Relaxed structures: HfSiO4

Films of HfSiO4 with (010) faces were cut to different thicknesses. Each has the bulk's composition, and bare surfaces. Indices refer to the conventional cell of the ordered crystal (Cmmm). The in-plane lattice was held at the bulk's, and all atoms relaxed.

The (010) surface of HfSiO4 (Cmmm), 6.5 Å film, relaxed in LDA (VASP):
12
Lattice="6.2941 0 0 0 2.927 0 0 0 18.5389" pbc="T T F"
O 3.147 1.464 6.362
Si 3.147 0 7.253
O 1.34 0 7.492
O 4.954 0 7.492
Hf 0 1.464 7.92
O 3.147 1.464 8.714
O 0 1.464 9.825
Hf 3.147 1.464 10.619
O 1.807 0 11.047
O 4.487 0 11.047
Si 0 0 11.286
O 0 1.464 12.177

The (010) surface of HfSiO4 (Cmmm), 9.7 Å film, relaxed in LDA (VASP):
18
Lattice="6.2941 0 0 0 2.927 0 0 0 21.7669" pbc="T T F"
O 3.147 1.464 6.478
Si 3.147 0 7.418
O 1.323 0 7.497
O 4.971 0 7.497
Hf 0 1.464 7.793
O 3.147 1.464 8.818
O 0 1.464 9.742
Si 0 0 10.883
O 1.72 0 10.883
O 4.575 0 10.883
Hf 3.147 1.464 10.883
O 0 1.464 12.025
O 3.147 1.464 12.949
Hf 0 1.464 13.974
O 1.323 0 14.27
Si 3.147 0 14.349
O 4.971 0 14.27
O 3.147 1.464 15.289

The (010) surface of HfSiO4 (Cmmm), 12.9 Å film, relaxed in LDA (VASP):
24
Lattice="6.2941 0 0 0 2.927 0 0 0 24.9949" pbc="T T F"
O 3.147 1.464 6.383
Si 3.147 0 7.301
O 1.325 0 7.473
O 4.969 0 7.473
Hf 0 1.464 7.856
O 3.147 1.464 8.724
O 0 1.464 9.792
Hf 3.147 1.464 10.704
O 1.749 0 10.9
O 4.545 0 10.9
Si 0 0 11.05
O 0 1.464 12.108
O 3.147 1.464 12.887
Si 3.147 0 13.945
O 1.398 0 14.095
O 4.896 0 14.095
Hf 0 1.464 14.291
O 3.147 1.464 15.203
O 0 1.464 16.27
Hf 3.147 1.464 17.138
O 1.822 0 17.522
O 4.472 0 17.522
Si 0 0 17.694
O 0 1.464 18.612
